Cubic La3YTi4O12 from first principles

This crystal was derived from LaAlO3 (Pm-3m) by replacing 25% of the La by Y in an ordered pattern, then replacing Al by Ti.

How was it computed?
We optimised the atoms and lattice with plane-wave PBEsol in VASP, keeping the symmetry. For comparison we relaxed it with the machine-learned potential PET-OMat-S.

Computing times, on virtual CPUs of a shared server
Method | k-points | One run
PBEsol (VASP) | 6×6×6 | 2.1 min on 6 CPUs
PET-OMat-S | n/a | under 1 s on 1 CPU
One run is the wall time to compute the 20-atom cell from scratch, at fixed geometry with those k-points, plus any analysis of its bands, orbitals and charges, which differs between methods.

A machine-learned potential finds that this structure, once disturbed, distorts and gains at least 84 meV per atom. The density of states is a broadened average over interpolated bands, and can be 20% or more from the value at the Fermi level itself.

Where are the atoms?
Cubic, Im-3m (No. 229), with a = 7.781 Å
O 24h (0, 0.248, 0.248)
Ti 8c (1/4, 1/4, 1/4)
Y 2a (0, 0, 0)
La 6b (0, 0, 1/2)

What does the calculation predict?
Property | Method and value
Formation energy (eV/atom) | PBEsol gives −3.278
Volume per atom (Å³) | PBEsol gives 11.78, PET-OMat-S gives 12.26
Density of states within 0.4 eV of E_F (states/eV per atom) | PBEsol gives 0.39

It has no band gap in PBEsol, and the states at the Fermi level are mainly Ti d.

What is known of its stability?
At 0 K, PET-OMat-S finds it unstable, with imaginary vibration at the zone centre (down to 189i cm⁻¹).